Relaxed structures: FeRhNi6

One point defect at a time was put into FeRhNi6: Fe-on-Ni antisite (site 2 of 2); Rh-on-Ni antisite (site 2 of 2). The perfect cell has 24 atoms. Its lattice was held, and the atoms relaxed.

A neutral Fe-on-Ni antisite (site 2 of 2) in FeRhNi6 (P-6m2), 24-atom cell, spin-polarized, relaxed in r2SCAN:
24
Lattice="-2.5164 4.3585 -4.087 5.0327 0 -4.087 -2.5164 -4.3585 -4.087" pbc="T T T"
Ni 1.243 -2.184 -8.172
Ni -2.527 0.008 -8.18
Fe 0.003 -0.007 -8.185
Ni 2.514 0.014 -8.164
Ni 1.274 2.167 -8.17
Ni -1.231 -3.617 -6.123
Ni 1.235 -3.616 -6.132
Rh -2.512 -1.45 -6.127
Ni 0.008 -1.48 -6.13
Rh 2.52 -1.455 -6.131
Ni -3.763 0.747 -6.136
Fe -1.273 0.735 -6.131
Ni 1.286 0.733 -6.131
Ni 3.749 0.738 -6.129
Ni -2.528 2.885 -6.125
Rh 0 2.901 -6.134
Ni 2.516 2.874 -6.138
Ni -1.24 -2.187 -4.091
Ni 1.245 -2.184 -4.097
Fe 0.008 0.001 -4.076
Ni 2.513 0.015 -4.089
Fe 5.031 0.001 -4.087
Ni -1.27 2.184 -4.081
Ni 1.263 2.177 -4.087

A neutral Fe-on-Ni antisite (site 2 of 2) in FeRhNi6 (P-6m2), 24-atom cell, spin-polarized, relaxed in PBEsol:
24
Lattice="-2.501 4.3318 -4.061 5.002 0 -4.061 -2.501 -4.3318 -4.061" pbc="T T T"
Ni 1.234 -2.175 -8.122
Ni -2.504 0.016 -8.125
Fe 0.002 -0.005 -8.13
Ni 2.502 0.021 -8.118
Ni 1.27 2.152 -8.121
Ni -1.236 -3.604 -6.085
Ni 1.24 -3.597 -6.092
Rh -2.496 -1.441 -6.09
Ni 0.004 -1.449 -6.089
Rh 2.505 -1.446 -6.091
Ni -3.747 0.729 -6.097
Fe -1.27 0.733 -6.091
Ni 1.257 0.721 -6.094
Ni 3.735 0.725 -6.091
Ni -2.505 2.88 -6.086
Rh 0 2.882 -6.093
Ni 2.503 2.872 -6.098
Ni -1.229 -2.176 -4.062
Ni 1.233 -2.178 -4.065
Fe 0.005 0.001 -4.053
Ni 2.501 0.019 -4.061
Fe 4.999 0.002 -4.061
Ni -1.266 2.16 -4.058
Ni 1.267 2.156 -4.061

A neutral Rh-on-Ni antisite (site 2 of 2) in FeRhNi6 (P-6m2), 24-atom cell, spin-polarized, relaxed in r2SCAN:
24
Lattice="-2.5164 4.3585 -4.087 5.0327 0 -4.087 -2.5164 -4.3585 -4.087" pbc="T T T"
Ni 1.251 0.732 -10.225
Ni 1.241 -2.191 -8.168
Ni -2.538 0.006 -8.186
Fe 0.01 -0.012 -8.2
Ni 2.498 -0.003 -8.156
Ni 1.265 2.17 -8.173
Ni -1.228 -3.619 -6.124
Ni 1.243 -3.608 -6.132
Rh -2.539 -1.497 -6.125
Ni 0.013 -1.502 -6.129
Rh 2.526 -1.458 -6.131
Rh -1.271 0.734 -6.131
Ni 1.307 0.739 -6.132
Ni 3.746 0.728 -6.129
Rh 0.026 2.947 -6.136
Ni 2.52 2.873 -6.137
Ni -1.246 -2.181 -4.089
Ni 1.252 -2.162 -4.105
Fe 0.015 -0.003 -4.061
Ni 2.518 0.021 -4.093
Fe 5.025 0.004 -4.087
Ni -1.274 2.195 -4.075
Ni 1.262 2.177 -4.087
Ni -0.008 -1.45 -2.036

A neutral Rh-on-Ni antisite (site 2 of 2) in FeRhNi6 (P-6m2), 24-atom cell, spin-polarized, relaxed in PBEsol:
24
Lattice="-2.501 4.3318 -4.061 5.002 0 -4.061 -2.501 -4.3318 -4.061" pbc="T T T"
Ni 1.234 0.719 -10.16
Ni 1.231 -2.182 -8.119
Ni -2.518 0.014 -8.137
Fe 0.013 -0.012 -8.149
Ni 2.484 0.006 -8.104
Ni 1.265 2.152 -8.124
Ni -1.235 -3.602 -6.087
Ni 1.246 -3.593 -6.094
Rh -2.52 -1.48 -6.086
Ni 0.012 -1.475 -6.092
Rh 2.507 -1.447 -6.091
Rh -1.265 0.73 -6.091
Ni 1.284 0.728 -6.091
Ni 3.734 0.717 -6.089
Rh 0.022 2.922 -6.097
Ni 2.502 2.871 -6.096
Ni -1.232 -2.171 -4.059
Ni 1.237 -2.154 -4.079
Ni 2.506 0.025 -4.064
Fe 4.995 0.004 -4.061
Ni 1.265 2.157 -4.061
Fe 0.017 -0.005 -4.034
Ni -1.271 2.174 -4.046
Ni -0.006 -1.428 -2.023
